Zn7Se6Te (Imm2)

The starting structure is that of ZnSe (F-43m), with 1/7 of the Se replaced by Te in one ordered arrangement.

Method
Our DFT code relaxed the cell in HSE06, with our DFT code's soft PAW datasets, plane waves to 420 eV, Gaussian smearing of 0.02 eV, and energies, forces and stresses corrected to twice the k-points along each axis by r2SCAN's change. A copy was also relaxed with r2SCAN (our DFT code) and the machine-learned potential PET-OMAD-S.

Computing times, on virtual CPUs of a shared AMD EPYC server
Method | k-points | One run
HSE06 (our DFT code) | 3×3×3 | 90 s on 2 CPUs
r2SCAN (our DFT code) | 6×6×6 | 2.3 min on 2 CPUs
HLE17 (VASP) | 6×6×6 | not given
r2SCAN+D3(BJ)-ATM (our DFT code) | 6×6×6 | 58 s on 2 CPUs
DD-PBE0 (our DFT code) | 3×3×3 | 81 s on 2 CPUs
PET-OMAD-S | n/a | under 1 s on 1 CPU
One run is the wall time to compute the 14-atom cell from scratch, at fixed geometry with those k-points, plus any analysis of its bands, orbitals and charges, which differs between methods. One run of DD-PBE0 (our DFT code) leaves out the run for its permittivity. Semilocal runs correct the energies, forces and stresses of HSE06 (our DFT code) for a coarse k-mesh, and a single run's time leaves them out.

Spin-orbit coupling is left out of the properties listed below, though the crystal holds Te. The HSE06 k-mesh is coarse, which can put its gap about 0.1 eV off.

Structure
The crystal is orthorhombic, Imm2 (No. 44), with a = 4.080 Å, b = 28.553 Å, c = 5.755 Å. Its sites are Zn 4d (0, 0.3559, 0.995), 4d (0, 0.0765, 0.994), 2b (0, 1/2, 0.030), 4d (0, 0.2156, 0.996); Se 4d (0, 0.1457, 0.250), 4d (0, 0.4255, 0.251), 4d (0, 0.2856, 0.249); Te 2a (0, 0, 0.250).

Properties
Property | HSE06 | r2SCAN | PET-OMAD-S
Band gap (eV) | 1.86 | 1.41 | n/a
Formation energy (eV/atom) | −0.828 | −0.796 | −0.625
Volume per atom (Å³) | 23.94 | 23.51 | 23.13
Bulk modulus (GPa) | n/a | n/a | 60
Harmonic-mean electron mass (m_e) | n/a | 0.122 | n/a
Harmonic-mean hole mass (m_e) | n/a | 0.34 | n/a

In HSE06 the gap is direct. OptB88-vdW in the program VASP disagrees on the band gap, giving 0.70 eV. PBEsol in our DFT code disagrees on the band gap, giving 0.83 eV.

Stability
At 0 K, HSE06 finds no imaginary vibration at the zone centre.